Relaxed structures: NbWSe4

Biaxial strain was applied to NbWSe4 in the (100) plane. Positive strain is tensile. Indices refer to the conventional cell of the ordered crystal (C2/m). On the hexagonal axes of the simpler crystal in which Nb and W aren't told apart, (100) is of the type {0001}. The atoms and the rest of the lattice relaxed, so that the only stress is the imposed one.

NbWSe4 (C2/m), -1% biaxial strain in the (100) plane, relaxed in PBE+D3(BJ) (VASP):
{"group": "C2/m", "cell": {"a": 25.92, "b": 3.319, "c": 5.745, "beta": 102.76}, "sites": [["Nb", "4i", 0.1251, 0, 0.4503], ["Se", "4i", 0.0567, 0.5, 0.2216], ["Se", "4i", 0.0595, 0, 0.7301], ["Se", "4i", 0.1907, 0, 0.8611], ["Se", "4i", 0.1934, 0.5, 0.3578], ["W", "4i", 0.1251, 0.5, 0.9678]]}

NbWSe4 (C2/m), +1% biaxial strain in the (100) plane, relaxed in PBE+D3(BJ) (VASP):
{"group": "C2/m", "cell": {"a": 25.781, "b": 3.386, "c": 5.861, "beta": 103.09}, "sites": [["Nb", "4i", 0.1251, 0, 0.4504], ["Se", "4i", 0.0573, 0.5, 0.2217], ["Se", "4i", 0.06, 0, 0.7312], ["Se", "4i", 0.1902, 0, 0.8612], ["Se", "4i", 0.1928, 0.5, 0.3566], ["W", "4i", 0.1251, 0.5, 0.9673]]}

NbWSe4 (C2/m), +2% biaxial strain in the (100) plane, relaxed in PBE+D3(BJ) (VASP):
{"group": "C2/m", "cell": {"a": 25.713, "b": 3.42, "c": 5.919, "beta": 103.26}, "sites": [["Nb", "4i", 0.1251, 0, 0.4507], ["Se", "4i", 0.0577, 0.5, 0.2216], ["Se", "4i", 0.0602, 0, 0.7316], ["Se", "4i", 0.19, 0, 0.8612], ["Se", "4i", 0.1924, 0.5, 0.3556], ["W", "4i", 0.1251, 0.5, 0.9664]]}

NbWSe4 (C2/m), +2% biaxial strain in the (100) plane, other dimensions held, relaxed in PBE+D3(BJ) (VASP):
{"group": "C2/m", "cell": {"a": 25.875, "b": 3.42, "c": 5.919, "beta": 103.18}, "sites": [["Nb", "4i", 0.1251, 0, 0.4506], ["Se", "4i", 0.0581, 0.5, 0.2221], ["Se", "4i", 0.0606, 0, 0.7321], ["Se", "4i", 0.1897, 0, 0.8609], ["Se", "4i", 0.192, 0.5, 0.3555], ["W", "4i", 0.1251, 0.5, 0.9666]]}
